Relaxed structures: Ga2AlP3

In Ga2AlP3, one Ga atom in 8 (site 1 of 3) was replaced by Si, Cd or Sn. All runs used one cell of 24 atoms, in which the atoms and the lattice relaxed.

Ga2AlP3 (C222), relaxed in PBE (VASP):
{"group": "C222", "cell": {"a": 5.509, "b": 16.495, "c": 5.507}, "sites": [["Al", "4h", 0, 0.1668, 0.5], ["Ga", "2a", 0, 0, 0], ["Ga", "2c", 0, 0.5, 0.5], ["Ga", "4g", 0, 0.3335, 0], ["P", "4k", 0.25, 0.25, 0.7491], ["P", "8l", 0.2495, 0.0835, 0.2507]]}

Si substituting for Ga (site 1 of 3) in Ga2AlP3 (C222), 1 in 8, relaxed in PBE (VASP):
24
Lattice="5.538 0.0068 5.5383 -5.538 -0.0068 5.5383 2.7589 -8.083 0" pbc="T T T"
Si 0 0 0.003
P 1.379 -4.042 1.388
Ga -0.01 -8.074 2.772
Al 2.747 -5.411 2.753
Al 0.012 -2.672 2.753
Ga 2.769 -0.009 2.772
P 4.171 -4.089 4.13
P -1.413 -3.994 4.13
P 1.373 -6.725 4.154
P 1.386 -1.358 4.154
Ga -0.026 -5.367 5.521
Ga 2.785 -2.716 5.521
Ga 0 0 5.541
Ga 5.553 -5.414 5.557
Ga -2.794 -2.669 5.557
P -1.432 -6.794 6.881
P 4.139 -6.731 6.93
P -1.381 -1.352 6.93
P 4.191 -1.289 6.881
P 1.379 -4.042 6.958
Al 2.776 -5.395 8.326
Al -0.017 -2.688 8.326
P 1.425 -6.798 9.722
P 1.334 -1.285 9.722

Cd substituting for Ga (site 1 of 3) in Ga2AlP3 (C222), 1 in 8, spin-polarized, relaxed in PBE (VASP):
24
Lattice="5.5113 -0.0037 5.516 -5.5113 0.0037 5.516 2.7613 -8.3769 0" pbc="T T T"
P 1.381 -4.188 1.389
Al 2.765 -5.558 2.787
Al -0.003 -2.819 2.787
Ga -2.753 0.002 2.758
Ga 2.753 -0.002 2.758
P 1.392 -6.991 4.131
P 1.369 -1.386 4.131
P -1.351 -4.238 4.151
P 4.113 -4.138 4.151
Ga 0.027 -5.612 5.523
Ga 5.488 -5.556 5.507
Ga -2.726 -2.821 5.507
Ga 2.735 -2.765 5.523
Ga 0 0 5.517
P 4.136 -6.98 6.898
P 1.381 -4.188 6.856
P -1.375 -1.397 6.898
P -1.319 -6.89 6.977
P 4.08 -1.486 6.977
Al 2.751 -5.561 8.245
Al 0.01 -2.816 8.245
P 1.314 -6.874 9.582
P 1.447 -1.503 9.582
Cd 0 0 11.02

Sn substituting for Ga (site 1 of 3) in Ga2AlP3 (C222), 1 in 8, relaxed in PBE (VASP):
24
Lattice="5.5696 0.001 5.5716 -5.5696 -0.001 5.5716 2.7833 -8.2678 0" pbc="T T T"
Sn 0 0 0.006
P 1.392 -4.134 1.399
Ga 0.003 -8.233 2.785
Al 2.779 -5.472 2.82
Al 0.005 -2.796 2.82
Ga 2.781 -0.034 2.785
P 1.407 -6.887 4.171
P -1.383 -4.175 4.183
P 4.166 -4.093 4.183
P 1.376 -1.381 4.171
Ga 0.035 -5.514 5.563
Ga 5.531 -5.475 5.581
Ga -2.748 -2.792 5.581
Ga 2.748 -2.754 5.563
Ga 0 0 5.566
P 4.168 -6.886 6.962
P 1.392 -4.134 6.951
P -1.385 -1.382 6.962
P -1.307 -6.794 7.07
P 4.091 -1.473 7.07
Al 2.79 -5.486 8.324
Al -0.006 -2.782 8.324
P 1.298 -6.795 9.654
P 1.485 -1.473 9.654
